Relaxed structures: CeOS

In CeOS, every S atom was replaced by Se or Te. Each began in the structure of CeOS, and the atoms and the lattice relaxed within its symmetry.

CeOSe (F-43m), held on the lattice of CeOS, relaxed in PBEsol (VASP):
{"group": "F-43m", "cell": {"a": 6.016}, "sites": [["Ce", "4a", 0, 0, 0], ["O", "4d", 0.25, 0.25, 0.75], ["Se", "4c", 0.25, 0.25, 0.25]]}
